Relaxed structures: ErAgW2O8

One point defect at a time was put into ErAgW2O8: O vacancy (site 1 of 5); Er-on-W antisite (6-fold site). The perfect cell has 24 atoms. Its lattice was held, and the atoms relaxed.

A neutral O vacancy (site 1 of 5) in ErAgW2O8 (C2/m), 24-atom cell, spin-polarized, relaxed in PBEsol (our DFT code):
23
Lattice="-4.3199 0 5.6856 4.9068 -5.3469 -0.0063 4.9068 5.3469 -0.0063" pbc="T T T"
Er 4.861 -3.197 0.006
Er 4.861 3.197 0.006
W 2.863 0 0.178
O 6.208 -1.387 0.468
O 6.208 1.387 0.468
O 8.733 0 0.663
O 1.619 -1.304 1.273
O 1.619 1.304 1.273
O 3.665 0 1.895
O 3.803 -2.865 1.97
O 3.803 2.865 1.97
W 2.689 -1.76 2.805
W 2.689 1.76 2.805
Ag -0.625 0 2.894
O 1.557 -2.831 3.655
O 1.795 0 3.705
O 1.557 2.831 3.655
Ag 6.444 0 3.758
O 3.854 -1.34 4.227
O 3.854 1.34 4.227
O -0.694 -1.381 5.06
O -0.694 1.381 5.06
W 2.761 0 5.478

A neutral O vacancy (site 1 of 5) in ErAgW2O8 (C2/m), 24-atom cell, spin-polarized, relaxed in r2SCAN (VASP):
23
Lattice="-4.3332 0 5.75 4.9289 -5.3557 -0.001 4.9289 5.3557 -0.001" pbc="T T T"
Er 4.89 -3.203 0.01
Er 4.89 3.203 0.01
W 2.856 0 0.17
O 6.239 -1.391 0.478
O 6.239 1.391 0.478
O 8.769 0 0.651
O 1.618 -1.319 1.304
O 1.618 1.319 1.304
O 3.643 0 1.941
O 3.82 -2.877 1.988
O 3.82 2.877 1.988
W 2.714 -1.759 2.836
W 2.714 1.759 2.836
Ag -0.571 0 2.915
O 1.564 -2.806 3.704
O 1.564 2.806 3.704
O 1.808 0 3.769
Ag 6.487 0 3.807
O 3.875 -1.354 4.282
O 3.875 1.354 4.282
O -0.692 -1.386 5.142
O -0.692 1.386 5.142
W 2.775 0 5.535
